Relaxed structures: FeMnPtAu5

In FeMnPtAu5, every Mn atom was replaced by Ru or Rh. Each began in the structure of FeMnPtAu5, and the atoms and the lattice relaxed within its symmetry.

FeMnPtAu5 (Pmm2), spin-polarized, relaxed in r2SCAN (our DFT code):
{"group": "Pmm2", "cell": {"a": 3.708, "b": 4.19, "c": 8.476}, "sites": [["Au", "1b", 0, 0.5, 0.2596], ["Au", "1c", 0.5, 0, 0.2487], ["Au", "1c", 0.5, 0, 0.7354], ["Au", "1d", 0.5, 0.5, 0.5157], ["Au", "1d", 0.5, 0.5, 0.9977], ["Fe", "1a", 0, 0, 0.4924], ["Mn", "1b", 0, 0.5, 0.7655], ["Pt", "1a", 0, 0, 0.985]]}

FeMnPtAu5 (Pmm2), spin-polarized, relaxed in SOGGA (VASP):
{"group": "Pmm2", "cell": {"a": 3.804, "b": 4.041, "c": 8.095}, "sites": [["Au", "1b", 0, 0.5, 0.2576], ["Au", "1c", 0.5, 0, 0.2534], ["Au", "1c", 0.5, 0, 0.739], ["Au", "1d", 0.5, 0.5, 0.5125], ["Au", "1d", 0.5, 0.5, 0.9942], ["Fe", "1a", 0, 0, 0.4979], ["Mn", "1b", 0, 0.5, 0.7571], ["Pt", "1a", 0, 0, 0.9883]]}

FeMnPtAu5 (Pmm2), spin-polarized, relaxed in HSE06 (our DFT code):
{"group": "Pmm2", "cell": {"a": 3.836, "b": 4.143, "c": 8.435}, "sites": [["Au", "1b", 0, 0.5, 0.2564], ["Au", "1c", 0.5, 0, 0.2465], ["Au", "1c", 0.5, 0, 0.7407], ["Au", "1d", 0.5, 0.5, 0.511], ["Au", "1d", 0.5, 0.5, 0.9992], ["Fe", "1a", 0, 0, 0.491], ["Mn", "1b", 0, 0.5, 0.7677], ["Pt", "1a", 0, 0, 0.9875]]}

FeRuPtAu5 (Pmm2), spin-polarized, relaxed in PBEsol (our DFT code):
{"group": "Pmm2", "cell": {"a": 3.856, "b": 4.103, "c": 7.959}, "sites": [["Au", "1b", 0, 0.5, 0.2557], ["Au", "1b", 0, 0.5, 0.7491], ["Au", "1c", 0.5, 0, 0.7409], ["Au", "1d", 0.5, 0.5, 0.0054], ["Au", "1d", 0.5, 0.5, 0.498], ["Fe", "1a", 0, 0, 0.476], ["Pt", "1a", 0, 0, 0.0112], ["Ru", "1c", 0.5, 0, 0.2637]]}

FeRuPtAu5 (Pmm2), spin-polarized, relaxed in SOGGA (VASP):
{"group": "Pmm2", "cell": {"a": 3.853, "b": 4.071, "c": 7.909}, "sites": [["Au", "1b", 0, 0.5, 0.2558], ["Au", "1b", 0, 0.5, 0.7484], ["Au", "1c", 0.5, 0, 0.7416], ["Au", "1d", 0.5, 0.5, 0.0052], ["Au", "1d", 0.5, 0.5, 0.4976], ["Fe", "1a", 0, 0, 0.4781], ["Pt", "1a", 0, 0, 0.0107], ["Ru", "1c", 0.5, 0, 0.2626]]}

FeRuPtAu5 (Pmm2), spin-polarized, relaxed in HSE06 (our DFT code):
{"group": "Pmm2", "cell": {"a": 3.986, "b": 4.045, "c": 8.178}, "sites": [["Au", "1b", 0, 0.5, 0.2577], ["Au", "1b", 0, 0.5, 0.7501], ["Au", "1c", 0.5, 0, 0.7427], ["Au", "1d", 0.5, 0.5, 0.0035], ["Au", "1d", 0.5, 0.5, 0.497], ["Fe", "1a", 0, 0, 0.4871], ["Pt", "1a", 0, 0, 0.0108], ["Ru", "1c", 0.5, 0, 0.251]]}

FeRhPtAu5 (Pmm2), spin-polarized, relaxed in PBEsol (our DFT code):
{"group": "Pmm2", "cell": {"a": 3.915, "b": 4.071, "c": 7.913}, "sites": [["Au", "1b", 0, 0.5, 0.2546], ["Au", "1b", 0, 0.5, 0.7473], ["Au", "1c", 0.5, 0, 0.7421], ["Au", "1d", 0.5, 0.5, 0.0062], ["Au", "1d", 0.5, 0.5, 0.4978], ["Fe", "1a", 0, 0, 0.4798], ["Pt", "1a", 0, 0, 0.0064], ["Rh", "1c", 0.5, 0, 0.2656]]}

FeRhPtAu5 (Pmm2), spin-polarized, relaxed in SOGGA (VASP):
{"group": "Pmm2", "cell": {"a": 3.904, "b": 4.042, "c": 7.874}, "sites": [["Au", "1b", 0, 0.5, 0.2547], ["Au", "1b", 0, 0.5, 0.7469], ["Au", "1c", 0.5, 0, 0.7427], ["Au", "1d", 0.5, 0.5, 0.006], ["Au", "1d", 0.5, 0.5, 0.4975], ["Fe", "1a", 0, 0, 0.4816], ["Pt", "1a", 0, 0, 0.0062], ["Rh", "1c", 0.5, 0, 0.2644]]}

FeRhPtAu5 (Pmm2), spin-polarized, relaxed in HSE06 (our DFT code):
{"group": "Pmm2", "cell": {"a": 3.924, "b": 4.15, "c": 8.017}, "sites": [["Au", "1b", 0, 0.5, 0.2526], ["Au", "1b", 0, 0.5, 0.7509], ["Au", "1c", 0.5, 0, 0.7421], ["Au", "1d", 0.5, 0.5, 0.0058], ["Au", "1d", 0.5, 0.5, 0.4978], ["Fe", "1a", 0, 0, 0.4781], ["Pt", "1a", 0, 0, 0.0085], ["Rh", "1c", 0.5, 0, 0.2642]]}
